Relaxed structures: GeSi5C5Sn

In GeSi5C5Sn, every Ge atom was replaced by Zr, Pt or Pb. Each began in the structure of GeSi5C5Sn, and the atoms and the lattice relaxed within its symmetry.

GeSi5C5Sn (P3m1), relaxed in PBEsol (GPAW):
{"group": "P3m1", "cell": {"a": 3.241, "c": 16.629}, "sites": [["C", "1a", 0, 0, 0.3906], ["C", "1b", "1/3", "2/3", 0.0565], ["C", "1b", "1/3", "2/3", 0.6873], ["C", "1c", "2/3", "1/3", 0.2053], ["C", "1c", "2/3", "1/3", 0.5386], ["Ge", "1a", 0, 0, 0.88], ["Si", "1a", 0, 0, 0.0239], ["Si", "1a", 0, 0, 0.5023], ["Si", "1b", "1/3", "2/3", 0.1719], ["Si", "1b", "1/3", "2/3", 0.8003], ["Si", "1c", "2/3", "1/3", 0.6519], ["Sn", "1c", "2/3", "1/3", 0.3375]]}

PtSi5C5Sn (P3m1), relaxed in PBEsol (GPAW):
{"group": "P3m1", "cell": {"a": 3.167, "c": 17.046}, "sites": [["C", "1a", 0, 0, 0.3924], ["C", "1b", "1/3", "2/3", 0.0638], ["C", "1b", "1/3", "2/3", 0.6843], ["C", "1c", "2/3", "1/3", 0.2097], ["C", "1c", "2/3", "1/3", 0.5375], ["Pt", "1a", 0, 0, 0.8802], ["Si", "1a", 0, 0, 0.0253], ["Si", "1a", 0, 0, 0.5006], ["Si", "1b", "1/3", "2/3", 0.1738], ["Si", "1b", "1/3", "2/3", 0.7942], ["Si", "1c", "2/3", "1/3", 0.6477], ["Sn", "1c", "2/3", "1/3", 0.3368]]}

PbSi5C5Sn (P3m1), unstable to distortion according to a learned potential, relaxed in PBEsol (GPAW):
{"group": "P3m1", "cell": {"a": 3.165, "c": 19.225}, "sites": [["C", "1a", 0, 0, 0.3891], ["C", "1b", "1/3", "2/3", 0.0972], ["C", "1b", "1/3", "2/3", 0.6479], ["C", "1c", "2/3", "1/3", 0.2266], ["C", "1c", "2/3", "1/3", 0.5176], ["Pb", "1a", 0, 0, 0.9195], ["Si", "1a", 0, 0, 0.0647], ["Si", "1a", 0, 0, 0.4857], ["Si", "1b", "1/3", "2/3", 0.1951], ["Si", "1b", "1/3", "2/3", 0.7469], ["Si", "1c", "2/3", "1/3", 0.6163], ["Sn", "1c", "2/3", "1/3", 0.3396]]}

PbSi5C5Sn (P3m1), held on the lattice of GeSi5C5Sn, relaxed in PBEsol (GPAW):
{"group": "P3m1", "cell": {"a": 3.241, "c": 16.632}, "sites": [["C", "1a", 0, 0, 0.387], ["C", "1b", "1/3", "2/3", 0.0718], ["C", "1b", "1/3", "2/3", 0.6669], ["C", "1c", "2/3", "1/3", 0.2123], ["C", "1c", "2/3", "1/3", 0.5277], ["Pb", "1a", 0, 0, 0.8962], ["Si", "1a", 0, 0, 0.0497], ["Si", "1a", 0, 0, 0.4958], ["Si", "1b", "1/3", "2/3", 0.184], ["Si", "1b", "1/3", "2/3", 0.7774], ["Si", "1c", "2/3", "1/3", 0.6381], ["Sn", "1c", "2/3", "1/3", 0.3394]]}
